Relaxed structures: In3Al4P2As5

In In3Al4P2As5, one P atom in 4 (site 2 of 2) was replaced by Si, S or Se. All runs used one cell of 28 atoms, in which the atoms and the lattice relaxed.

In3Al4P2As5 (P1), relaxed in r2SCAN (our DFT code):
28
Lattice="0 -8.2035 -0.0004 -8.9351 -2.0509 0.0011 -5.1716 2.0504 -9.3033" pbc="T T T"
As -6.476 -4.102 -9.118
As -6.476 0 -9.118
Al -10.825 -6.153 -7.918
Al -10.825 -2.051 -7.918
As -12.215 -8.204 -7.664
As -12.215 -4.102 -7.664
In -7.59 -4.102 -6.73
In -7.59 0 -6.73
P -9.054 -6.152 -6.353
P -9.054 -2.051 -6.353
Al -4.248 -6.152 -5.384
Al -4.248 -2.05 -5.384
As -5.574 -4.101 -5.048
As -5.574 0.001 -5.048
In -9.9 -6.153 -3.946
In -9.9 -2.052 -3.946
As -2.542 -6.153 -3.623
As -2.542 -2.051 -3.623
In -6.536 -8.204 -2.599
In -6.536 -4.102 -2.598
P -7.999 -6.153 -2.243
P -7.999 -2.051 -2.243
Al -3.273 -6.153 -1.286
Al -3.273 -2.051 -1.285
As -4.582 -8.204 -0.834
As -4.582 -4.102 -0.834
Al -8.874 -6.153 -0.047
Al -8.874 -2.051 -0.047

In3Al4P2As5 (P1), relaxed in PBEsol (our DFT code):
28
Lattice="0 -8.1907 -0.0005 -8.9079 -2.0476 -0.0001 -5.1572 2.0472 -9.281" pbc="T T T"
As -6.458 -4.096 -9.094
As -6.458 -0.001 -9.094
Al -10.792 -6.144 -7.895
Al -10.792 -2.048 -7.895
As -12.178 -8.191 -7.649
As -12.178 -4.096 -7.648
In -7.571 -4.095 -6.715
In -7.571 0 -6.715
P -9.022 -6.143 -6.334
P -9.022 -2.047 -6.334
Al -4.24 -6.142 -5.374
Al -4.24 -2.046 -5.374
As -5.564 -4.094 -5.033
As -5.564 0.002 -5.033
In -9.867 -6.144 -3.937
In -9.867 -2.049 -3.937
As -2.53 -6.144 -3.619
As -2.53 -2.048 -3.619
In -6.519 -8.192 -2.59
In -6.519 -4.096 -2.59
P -7.973 -6.144 -2.244
P -7.973 -2.049 -2.244
Al -3.264 -6.143 -1.285
Al -3.264 -2.048 -1.285
As -4.57 -8.191 -0.833
As -4.57 -4.096 -0.832
Al -8.846 -6.143 -0.05
Al -8.846 -2.048 -0.049

In3Al4P2As5 (P1), relaxed in r2SCAN+D3(BJ)-ATM (our DFT code):
28
Lattice="0 -8.1735 -0.0004 -8.902 -2.0434 0.0008 -5.1528 2.0429 -9.2699" pbc="T T T"
As -6.452 -4.087 -9.086
As -6.452 0 -9.086
Al -10.787 -6.131 -7.89
Al -10.787 -2.044 -7.89
As -12.171 -8.174 -7.637
As -12.171 -4.087 -7.637
In -7.563 -4.087 -6.707
In -7.563 0 -6.707
P -9.022 -6.13 -6.33
P -9.022 -2.043 -6.33
Al -4.233 -6.129 -5.366
Al -4.233 -2.043 -5.366
As -5.554 -4.086 -5.031
As -5.554 0.001 -5.031
In -9.863 -6.131 -3.931
In -9.863 -2.044 -3.93
As -2.534 -6.131 -3.61
As -2.534 -2.044 -3.61
In -6.509 -8.174 -2.59
In -6.509 -4.087 -2.59
P -7.968 -6.131 -2.235
P -7.968 -2.044 -2.235
Al -3.261 -6.13 -1.281
Al -3.261 -2.044 -1.281
As -4.564 -8.174 -0.83
As -4.564 -4.087 -0.829
Al -8.841 -6.13 -0.046
Al -8.841 -2.043 -0.046

In3Al4P2As5 (started in P1), relaxed in HSE06 (our DFT code):
{"group": "Cm", "cell": {"a": 17.882, "b": 4.102, "c": 10.04, "beta": 112.05}, "sites": [["Al", "2a", 0.2123, 0.5, 0.1383], ["Al", "2a", 0.2848, 0, 0.8509], ["Al", "2a", 0.3596, 0.5, 0.5786], ["Al", "2a", 0.4977, 0.5, 0.0054], ["As", "2a", 0.0688, 0.5, 0.9798], ["As", "2a", 0.2239, 0.5, 0.3896], ["As", "2a", 0.2756, 0, 0.09], ["As", "2a", 0.357, 0.5, 0.8238], ["As", "2a", 0.4264, 0, 0.5423], ["In", "2a", 0.0771, 0.5, 0.7234], ["In", "2a", 0.1433, 0, 0.4244], ["In", "2a", 0.4248, 0, 0.2791], ["P", "2a", 0.1502, 0, 0.6828], ["P", "2a", 0.4985, 0.5, 0.2415]]}

Si substituting for P (site 2 of 2) in In3Al4P2As5 (P1), 1 in 4, relaxed in r2SCAN (our DFT code):
28
Lattice="0.0017 -8.1476 -0.0038 -9.0107 -2.0351 0.0055 -5.2107 2.0337 -9.3434" pbc="T T T"
Al -14.169 -4.074 -9.31
As -6.542 -4.087 -9.134
As -6.534 0.009 -9.125
Al -10.911 -6.113 -7.98
Al -10.901 -2.037 -7.956
As -12.311 -8.15 -7.707
As -12.298 -4.074 -7.673
In -7.665 -4.091 -6.745
In -7.673 0.016 -6.748
P -9.168 -6.112 -6.395
P -9.134 -2.038 -6.376
Al -4.286 -6.117 -5.429
Al -4.265 -2.033 -5.412
As -5.616 -4.066 -5.088
As -5.627 -0.012 -5.098
In -9.967 -6.114 -3.966
In -9.976 -2.034 -3.959
As -2.587 -6.115 -3.656
As -2.575 -2.038 -3.64
In -6.549 -8.121 -2.636
In -6.549 -4.099 -2.622
P -8.062 -2.036 -2.256
Si -8.113 -6.113 -2.231
Al -3.287 -6.11 -1.295
Al -3.27 -2.037 -1.286
As -4.608 -8.158 -0.853
As -4.604 -4.064 -0.836
Al -8.941 -2.033 -0.042

Si substituting for P (site 2 of 2) in In3Al4P2As5 (P1), 1 in 4, relaxed in PBEsol (our DFT code):
28
Lattice="0.0017 -8.128 -0.0042 -8.9866 -2.0301 0.0044 -5.1978 2.0284 -9.322" pbc="T T T"
Al -14.13 -4.065 -9.288
As -6.526 -4.078 -9.11
As -6.515 0.009 -9.1
Al -10.881 -6.099 -7.961
Al -10.87 -2.032 -7.934
As -12.278 -8.131 -7.692
As -12.262 -4.065 -7.657
In -7.649 -4.083 -6.731
In -7.658 0.017 -6.735
P -9.142 -6.096 -6.376
P -9.105 -2.034 -6.357
Al -4.281 -6.103 -5.421
Al -4.258 -2.027 -5.402
As -5.611 -4.055 -5.073
As -5.624 -0.012 -5.084
In -9.938 -6.101 -3.959
In -9.942 -2.029 -3.95
As -2.577 -6.101 -3.654
As -2.564 -2.033 -3.636
In -6.534 -8.102 -2.628
In -6.535 -4.09 -2.613
P -8.037 -2.031 -2.258
Si -8.092 -6.1 -2.228
Al -3.277 -6.095 -1.296
Al -3.257 -2.032 -1.285
As -4.597 -8.139 -0.854
As -4.594 -4.053 -0.835
Al -8.914 -2.027 -0.047

Si substituting for P (site 2 of 2) in In3Al4P2As5 (P1), 1 in 4, relaxed in r2SCAN+D3(BJ)-ATM (our DFT code):
28
Lattice="0.0017 -8.1158 -0.0039 -8.9788 -2.0271 0.005 -5.1927 2.0256 -9.3098" pbc="T T T"
Al -14.12 -4.058 -9.275
As -6.519 -4.072 -9.101
As -6.51 0.009 -9.093
Al -10.874 -6.089 -7.953
Al -10.864 -2.029 -7.927
As -12.268 -8.119 -7.681
As -12.254 -4.058 -7.646
In -7.639 -4.075 -6.722
In -7.647 0.016 -6.725
P -9.137 -6.088 -6.372
P -9.103 -2.03 -6.352
Al -4.272 -6.093 -5.411
Al -4.251 -2.025 -5.393
As -5.598 -4.05 -5.071
As -5.609 -0.012 -5.081
In -9.932 -6.091 -3.951
In -9.939 -2.026 -3.944
As -2.58 -6.091 -3.644
As -2.567 -2.029 -3.627
In -6.523 -8.089 -2.627
In -6.523 -4.084 -2.612
Si -8.084 -6.09 -2.222
P -8.032 -2.028 -2.249
Al -3.275 -6.086 -1.291
Al -3.258 -2.029 -1.281
As -4.59 -8.126 -0.849
As -4.587 -4.048 -0.831
Al -8.909 -2.025 -0.042

Si substituting for P (site 2 of 2) in In3Al4P2As5 (P1), 1 in 4, relaxed in TM (VASP):
28
Lattice="0.0016 -8.0964 -0.0045 -8.9754 -2.0223 0.0008 -5.1949 2.0201 -9.3049" pbc="T T T"
Al -14.111 -4.051 -9.269
As -6.516 -4.063 -9.097
As -6.499 0.011 -9.105
Al -10.878 -6.074 -7.949
Al -10.865 -2.024 -7.917
As -12.267 -8.099 -7.684
As -12.252 -4.047 -7.647
In -7.663 0.02 -6.752
In -7.647 -4.067 -6.716
P -9.152 -6.072 -6.365
P -9.111 -2.023 -6.345
Al -4.282 -6.082 -5.419
Al -4.258 -2.016 -5.399
As -5.601 -4.04 -5.074
As -5.626 -0.012 -5.099
In -9.936 -6.086 -3.941
In -9.933 -2.026 -3.932
As -2.599 -6.086 -3.643
As -2.581 -2.028 -3.63
In -6.501 -8.063 -2.631
In -6.503 -4.081 -2.607
P -8.016 -2.022 -2.252
Si -8.081 -6.077 -2.22
Al -3.269 -6.07 -1.287
Al -3.25 -2.023 -1.283
As -4.58 -8.107 -0.839
As -4.576 -4.037 -0.816
Al -8.893 -2.015 -0.052

Si substituting for P (site 2 of 2) in In3Al4P2As5 (P1), 1 in 4, relaxed in HSE06 (our DFT code):
28
Lattice="-0.0038 -8.1425 -0.0032 -9.0201 -2.0399 0.0045 -5.2151 2.0295 -9.3524" pbc="T T T"
Al -14.183 -4.082 -9.313
As -6.553 -4.087 -9.139
As -6.541 0.007 -9.132
Al -10.921 -6.116 -7.986
Al -10.909 -2.043 -7.961
As -12.326 -8.152 -7.714
As -12.31 -4.078 -7.676
In -7.677 -4.094 -6.751
In -7.682 0.008 -6.757
P -9.175 -6.113 -6.402
P -9.14 -2.042 -6.381
Al -4.294 -6.119 -5.433
Al -4.269 -2.037 -5.414
As -5.628 -4.068 -5.093
As -5.639 -0.015 -5.102
In -9.991 -6.12 -3.981
In -9.992 -2.041 -3.969
As -2.59 -6.112 -3.662
As -2.575 -2.036 -3.644
In -6.552 -8.13 -2.639
In -6.547 -4.096 -2.624
P -8.082 -2.039 -2.26
Si -8.145 -6.11 -2.233
Al -3.29 -6.107 -1.3
Al -3.271 -2.038 -1.29
As -4.619 -8.151 -0.854
As -4.612 -4.062 -0.836
Al -8.949 -2.038 -0.04

S substituting for P (site 2 of 2) in In3Al4P2As5 (P1), 1 in 4, relaxed in r2SCAN (our DFT code):
28
Lattice="0.023 -8.2248 -0.0121 -8.9414 -2.0312 -0.0024 -5.185 2.057 -9.3296" pbc="T T T"
As -6.459 -4.108 -9.168
As -6.474 -0.01 -9.165
Al -10.825 -6.151 -7.935
Al -10.846 -2.036 -7.94
As -12.208 -8.204 -7.692
As -12.219 -4.097 -7.691
In -7.597 -4.085 -6.783
In -7.603 0.005 -6.773
P -9.032 -6.156 -6.397
P -9.066 -2.043 -6.386
Al -4.233 -6.164 -5.406
Al -4.267 -2.056 -5.403
As -5.584 -4.122 -5.081
As -5.589 0.007 -5.077
In -9.963 -6.121 -4.027
In -9.909 -2.027 -3.981
As -2.53 -6.175 -3.632
As -2.565 -2.033 -3.629
In -6.458 -8.279 -2.616
In -6.487 -4.01 -2.619
S -7.991 -6.15 -2.219
P -8.031 -2.035 -2.241
Al -3.256 -6.161 -1.293
Al -3.278 -2.053 -1.285
As -4.547 -8.217 -0.817
As -4.574 -4.114 -0.826
Al -8.863 -6.143 -0.034
Al -8.876 -2.034 -0.033

S substituting for P (site 2 of 2) in In3Al4P2As5 (P1), 1 in 4, relaxed in PBEsol (our DFT code):
28
Lattice="0.0229 -8.2149 -0.0128 -8.9112 -2.0287 -0.0029 -5.1679 2.0537 -9.3025" pbc="T T T"
As -6.438 -4.104 -9.143
As -6.454 -0.011 -9.139
Al -10.788 -6.144 -7.902
Al -10.811 -2.033 -7.91
As -12.165 -8.194 -7.67
As -12.177 -4.093 -7.671
In -7.574 -4.078 -6.767
In -7.578 0.004 -6.755
P -8.99 -6.149 -6.373
P -9.029 -2.04 -6.364
Al -4.222 -6.155 -5.392
Al -4.257 -2.055 -5.39
As -5.574 -4.117 -5.064
As -5.575 0.007 -5.058
In -9.924 -6.117 -4.015
In -9.872 -2.026 -3.971
As -2.516 -6.17 -3.627
As -2.549 -2.032 -3.624
In -6.44 -8.27 -2.605
In -6.47 -4.005 -2.607
S -7.96 -6.144 -2.229
P -8.006 -2.033 -2.238
Al -3.248 -6.153 -1.293
Al -3.273 -2.05 -1.285
As -4.534 -8.206 -0.812
As -4.561 -4.11 -0.822
Al -8.83 -6.135 -0.042
Al -8.847 -2.032 -0.032

S substituting for P (site 2 of 2) in In3Al4P2As5 (P1), 1 in 4, relaxed in r2SCAN+D3(BJ)-ATM (our DFT code):
28
Lattice="0.0247 -8.1929 -0.0115 -8.9052 -2.0213 -0.0025 -5.165 2.0508 -9.2958" pbc="T T T"
As -6.432 -4.091 -9.137
As -6.448 -0.01 -9.134
Al -10.783 -6.124 -7.904
Al -10.804 -2.025 -7.91
As -12.158 -8.17 -7.663
As -12.17 -4.079 -7.664
In -7.567 -4.066 -6.761
In -7.573 0.008 -6.751
P -8.994 -6.13 -6.371
P -9.031 -2.032 -6.362
Al -4.214 -6.139 -5.387
Al -4.251 -2.047 -5.385
As -5.563 -4.106 -5.065
As -5.568 0.009 -5.059
In -9.918 -6.092 -4.009
In -9.868 -2.015 -3.965
As -2.518 -6.148 -3.619
As -2.556 -2.023 -3.615
In -6.428 -8.245 -2.605
In -6.459 -3.993 -2.611
S -7.956 -6.125 -2.213
P -7.998 -2.026 -2.232
Al -3.242 -6.136 -1.288
Al -3.267 -2.045 -1.28
As -4.527 -8.184 -0.81
As -4.556 -4.099 -0.822
Al -8.825 -6.118 -0.034
Al -8.841 -2.025 -0.032

S substituting for P (site 2 of 2) in In3Al4P2As5 (P1), 1 in 4, relaxed in TM (VASP):
28
Lattice="0.0327 -8.1784 -0.0065 -8.8906 -2.009 -0.0002 -5.1587 2.0579 -9.2851" pbc="T T T"
As -6.407 -4.076 -9.135
As -6.43 -0.005 -9.136
Al -10.765 -6.098 -7.871
Al -10.789 -2.007 -7.885
As -12.13 -8.143 -7.649
As -12.148 -4.057 -7.65
In -7.562 -4.035 -6.772
In -7.57 0.031 -6.761
P -8.979 -6.099 -6.346
P -9.02 -2.008 -6.343
Al -4.202 -6.123 -5.383
Al -4.257 -2.041 -5.387
As -5.562 -4.099 -5.071
As -5.568 0.016 -5.061
In -9.896 -6.055 -3.984
In -9.856 -2.002 -3.948
As -2.514 -6.128 -3.611
As -2.573 -2.013 -3.609
In -6.387 -8.233 -2.595
In -6.421 -3.96 -2.611
S -7.922 -6.105 -2.212
P -7.984 -2.013 -2.223
Al -3.231 -6.125 -1.282
Al -3.269 -2.041 -1.272
As -4.506 -8.166 -0.781
As -4.542 -4.096 -0.799
Al -8.795 -6.103 -0.039
Al -8.821 -2.017 -0.026

S substituting for P (site 2 of 2) in In3Al4P2As5 (P1), 1 in 4, relaxed in HSE06 (our DFT code):
28
Lattice="0.0012 -8.2138 -0.0004 -8.9582 -2.0521 -0.011 -5.1982 2.0538 -9.3267" pbc="T T T"
As -6.495 -4.103 -9.155
As -6.49 -0.006 -9.163
Al -10.863 -6.16 -7.925
Al -10.872 -2.053 -7.936
As -12.254 -8.21 -7.684
As -12.258 -4.109 -7.693
In -7.623 -4.097 -6.768
In -7.63 -0.009 -6.779
P -9.069 -6.158 -6.391
P -9.089 -2.056 -6.385
Al -4.267 -6.161 -5.392
Al -4.287 -2.051 -5.396
As -5.611 -4.113 -5.07
As -5.619 0.008 -5.08
In -10.001 -6.149 -4.024
In -9.926 -2.056 -3.982
As -2.555 -6.177 -3.628
As -2.575 -2.031 -3.631
In -6.489 -8.29 -2.607
In -6.506 -4.03 -2.607
P -8.043 -2.049 -2.252
S -8.021 -6.162 -2.226
Al -3.279 -6.16 -1.288
Al -3.284 -2.053 -1.285
As -4.581 -8.211 -0.814
As -4.59 -4.109 -0.826
Al -8.887 -6.161 -0.042
Al -8.889 -2.053 -0.044

Se substituting for P (site 2 of 2) in In3Al4P2As5 (P1), 1 in 4, relaxed in r2SCAN (our DFT code):
28
Lattice="0.0264 -8.2427 -0.0117 -8.966 -2.0319 0.0003 -5.1979 2.0641 -9.3608" pbc="T T T"
Al -5.152 -2.057 -9.309
As -6.484 -4.127 -9.181
As -6.493 0.005 -9.171
Al -10.853 -6.162 -7.975
Al -10.869 -2.033 -7.966
As -12.232 -8.219 -7.713
As -12.237 -4.1 -7.704
In -7.624 -4.093 -6.794
In -7.641 0.016 -6.786
P -9.071 -6.162 -6.425
P -9.093 -2.044 -6.403
Al -4.246 -6.182 -5.428
Al -4.27 -2.052 -5.428
As -5.586 -4.122 -5.113
As -5.605 0.001 -5.115
In -10.061 -6.129 -4.088
In -9.927 -2.027 -3.991
As -2.55 -6.205 -3.646
As -2.585 -2.02 -3.636
In -6.425 -8.345 -2.643
In -6.448 -3.963 -2.641
Se -8.012 -6.16 -2.256
P -8.049 -2.039 -2.242
Al -3.259 -6.173 -1.294
Al -3.271 -2.056 -1.277
As -4.544 -8.239 -0.819
As -4.568 -4.117 -0.819
Al -8.892 -2.034 -0.026

Se substituting for P (site 2 of 2) in In3Al4P2As5 (P1), 1 in 4, relaxed in PBEsol (our DFT code):
28
Lattice="0.0249 -8.2336 -0.0126 -8.9372 -2.0312 -0.0003 -5.1811 2.0598 -9.3325" pbc="T T T"
Al -14.073 -4.088 -9.284
As -6.464 -4.125 -9.153
As -6.473 0.005 -9.143
Al -10.818 -6.158 -7.944
Al -10.836 -2.032 -7.937
As -12.192 -8.211 -7.69
As -12.194 -4.099 -7.683
In -7.602 -4.09 -6.775
In -7.62 0.013 -6.767
P -9.033 -6.157 -6.402
P -9.057 -2.044 -6.382
Al -4.239 -6.175 -5.414
Al -4.261 -2.052 -5.415
As -5.575 -4.118 -5.095
As -5.593 0.001 -5.098
In -10.03 -6.129 -4.077
In -9.89 -2.029 -3.982
As -2.538 -6.205 -3.64
As -2.57 -2.017 -3.631
In -6.409 -8.338 -2.633
In -6.433 -3.961 -2.629
Se -7.986 -6.156 -2.261
P -8.024 -2.037 -2.238
Al -3.252 -6.166 -1.294
Al -3.264 -2.054 -1.278
As -4.532 -8.23 -0.816
As -4.554 -4.112 -0.816
Al -8.862 -2.033 -0.024

Se substituting for P (site 2 of 2) in In3Al4P2As5 (P1), 1 in 4, relaxed in r2SCAN+D3(BJ)-ATM (our DFT code):
28
Lattice="0.0286 -8.2095 -0.0107 -8.9306 -2.0212 0.0002 -5.1787 2.0583 -9.3266" pbc="T T T"
Al -5.132 -2.047 -9.274
As -6.457 -4.109 -9.148
As -6.468 0.007 -9.139
Al -10.811 -6.133 -7.943
Al -10.828 -2.021 -7.936
As -12.183 -8.182 -7.684
As -12.189 -4.08 -7.677
In -7.594 -4.073 -6.771
In -7.613 0.02 -6.763
P -9.035 -6.134 -6.399
P -9.058 -2.032 -6.379
Al -4.228 -6.156 -5.408
Al -4.255 -2.043 -5.409
As -5.565 -4.106 -5.097
As -5.586 0.003 -5.097
In -10.018 -6.098 -4.069
In -9.887 -2.015 -3.975
As -2.538 -6.178 -3.631
As -2.577 -2.009 -3.622
In -6.394 -8.31 -2.632
In -6.419 -3.943 -2.633
Se -7.977 -6.133 -2.249
P -8.017 -2.029 -2.232
Al -3.245 -6.147 -1.289
Al -3.26 -2.047 -1.272
As -4.524 -8.204 -0.812
As -4.55 -4.101 -0.814
Al -8.857 -2.024 -0.024

Se substituting for P (site 2 of 2) in In3Al4P2As5 (P1), 1 in 4, relaxed in TM (VASP):
28
Lattice="0.0252 -8.2049 0.0013 -8.9236 -2.0237 0.0061 -5.1702 2.0686 -9.2937" pbc="T T T"
Al -14.035 -4.063 -9.245
As -6.435 -4.097 -9.119
As -6.446 0.015 -9.117
Al -10.805 -6.123 -7.885
Al -10.825 -2.013 -7.882
As -12.168 -8.171 -7.639
As -12.172 -4.073 -7.644
In -7.604 -4.044 -6.759
In -7.623 0.023 -6.758
P -9.024 -6.117 -6.352
P -9.064 -2.018 -6.331
Al -4.237 -6.147 -5.389
Al -4.261 -2.039 -5.398
As -5.568 -4.1 -5.091
As -5.587 0.009 -5.097
In -10.026 -6.095 -4.032
In -9.887 -2.004 -3.928
As -2.56 -6.169 -3.606
As -2.59 -1.997 -3.606
In -6.357 -8.33 -2.612
In -6.385 -3.931 -2.619
Se -7.951 -6.135 -2.248
P -8.003 -2.03 -2.213
Al -3.246 -6.143 -1.263
Al -3.262 -2.048 -1.258
As -4.511 -8.198 -0.772
As -4.538 -4.102 -0.778
Al -8.842 -2.027 -0.012

Se substituting for P (site 2 of 2) in In3Al4P2As5 (P1), 1 in 4, relaxed in HSE06 (our DFT code):
28
Lattice="-0.0014 -8.2331 -0.0035 -8.9771 -2.0598 -0.0104 -5.2067 2.0534 -9.3603" pbc="T T T"
Al -14.148 -4.123 -9.319
As -6.517 -4.128 -9.173
As -6.509 0.002 -9.176
Al -10.89 -6.182 -7.972
Al -10.889 -2.062 -7.963
As -12.277 -8.237 -7.713
As -12.269 -4.123 -7.71
In -7.651 -4.116 -6.786
In -7.659 -0.012 -6.796
P -9.105 -6.177 -6.428
P -9.111 -2.066 -6.404
Al -4.282 -6.182 -5.42
Al -4.288 -2.056 -5.422
As -5.614 -4.12 -5.106
As -5.627 -0.001 -5.12
In -10.089 -6.174 -4.093
In -9.943 -2.068 -3.993
As -2.578 -6.21 -3.644
As -2.591 -2.028 -3.64
In -6.455 -8.372 -2.643
In -6.463 -3.982 -2.632
Se -8.034 -6.178 -2.266
P -8.063 -2.057 -2.254
Al -3.284 -6.175 -1.29
Al -3.28 -2.06 -1.283
As -4.582 -8.235 -0.821
As -4.584 -4.116 -0.819
Al -8.902 -2.059 -0.037
